Relaxed structures: Ti4InAlN2

In Ti4InAlN2, every N atom was replaced by C, O or P. Each began in the structure of Ti4InAlN2, and the atoms and the lattice relaxed within its symmetry.

Ti4InAlC2 (P-6m2), relaxed in PBE (VASP):
{"group": "P-6m2", "cell": {"a": 3.107, "c": 13.976}, "sites": [["Al", "1a", 0, 0, 0], ["C", "2h", "1/3", "2/3", 0.2446], ["In", "1f", "2/3", "1/3", 0.5], ["Ti", "2g", 0, 0, 0.3241], ["Ti", "2i", "2/3", "1/3", 0.1629]]}
